Computed properties of RhAl2In (I-4m2)

This crystal was built from RhZn2In (I-4m2) by replacing Zn by Al.

How was it computed?
We optimised the atoms and lattice with plane-wave r2SCAN in our DFT code, keeping the symmetry. For comparison we relaxed it with the hybrid HSE06 (our DFT code).

Computing times, on virtual CPUs of a shared AMD EPYC server
Method | k-points | One run
r2SCAN (our DFT code) | 13×13×13 | 57 s on 1 CPU
SCAN (VASP) | 13×13×13 | not given
HISS (our DFT code) | 11×11×11 | 38 s on 8 CPUs
HSE06 (our DFT code) | 11×11×11 | 39 s on 8 CPUs
PBEsol+DMFT (w2dynamics) | 14×14×14 | not given
One run is the wall time to compute the 4-atom cell from scratch, at fixed geometry with those k-points, plus any analysis of its bands, orbitals and charges, which differs between methods. DMFT's k-points and times are for primitive cells, which can have fewer atoms, and one run covers its bands and all the iterations of its loop.

A machine-learned potential finds that this structure, once disturbed, distorts and gains at least 125 meV per atom. The plasma energy is the unscreened one, from the bands' slopes on the Fermi surface, which was sampled on a fine grid of its own, and not on the k-mesh. It is not the plasmon's energy, which is shifted by transitions between bands. Among metals that have been measured, Drude fits to optical data mostly come within 10% of such values for simple and noble metals. They are up to about 40% lower for transition metals and their compounds, and lower still for strongly correlated ones. The mean over directions is a root mean square. The product ρλ of resistivity and mean free path follows from the Fermi surface alone, which was sampled on a fine grid of its own, and not on the k-mesh. It assumes one mean free path λ for all electrons, and gives neither ρ nor λ by itself. The smaller it is, the less resistivity a thin film's or wire's surfaces add. As a guide to real films it is rough: among metals that have been measured, fits to resistivity against thickness match it for some, and are larger for most, at times tenfold. The mean over directions is a harmonic one. HSE06 tends to make a metal's bands too wide and its moments too large, so a GGA is often nearer to measurement.

Where are the atoms?
data_RhAl2In
_symmetry_space_group_name_H-M 'I-4m2'
_symmetry_Int_Tables_number 119
_cell_length_a 3.989
_cell_length_b 3.989
_cell_length_c 8.064
_cell_angle_alpha 90
_cell_angle_beta 90
_cell_angle_gamma 90
loop_
_atom_site_label
_atom_site_fract_x
_atom_site_fract_y
_atom_site_fract_z
Al1 0 0 0.5
Al2 0.5 0 0.25
Rh1 0 0 0
In1 0 0.5 0.25

What is known of its stability?
At 0 K, PBEsol in the program VASP finds no imaginary vibration at the zone centre, though the machine-learned potential MACE-MPA-0 finds almost no stiffness against one strain.

What does the calculation predict?
Property | Method and value
Formation energy (eV/atom) | r2SCAN gives −0.275, HSE06 gives −0.354
Volume per atom (Å³) | r2SCAN gives 16.04, HSE06 gives 16.00
Drude plasma energy (mean over directions), in eV | r2SCAN gives 4.73
Resistivity times mean free path, ρλ (mean over directions), in 10⁻¹⁶ Ω m² | r2SCAN gives 12.9

It has no band gap in r2SCAN. It has none in HISS or HSE06 either. VdW-DF2 in the program VASP disagrees on the volume per atom, giving 17.78 Å³. Dynamical mean-field theory (PBEsol+DMFT in w2dynamics; U = 4.5 eV and J = 0.67 eV on Rh d) describes the paramagnet at 600 K. Such results depend on U and J. The paramagnet is a Fermi liquid. It has a mass enhancement of 1.1 and no large unscreened d moment.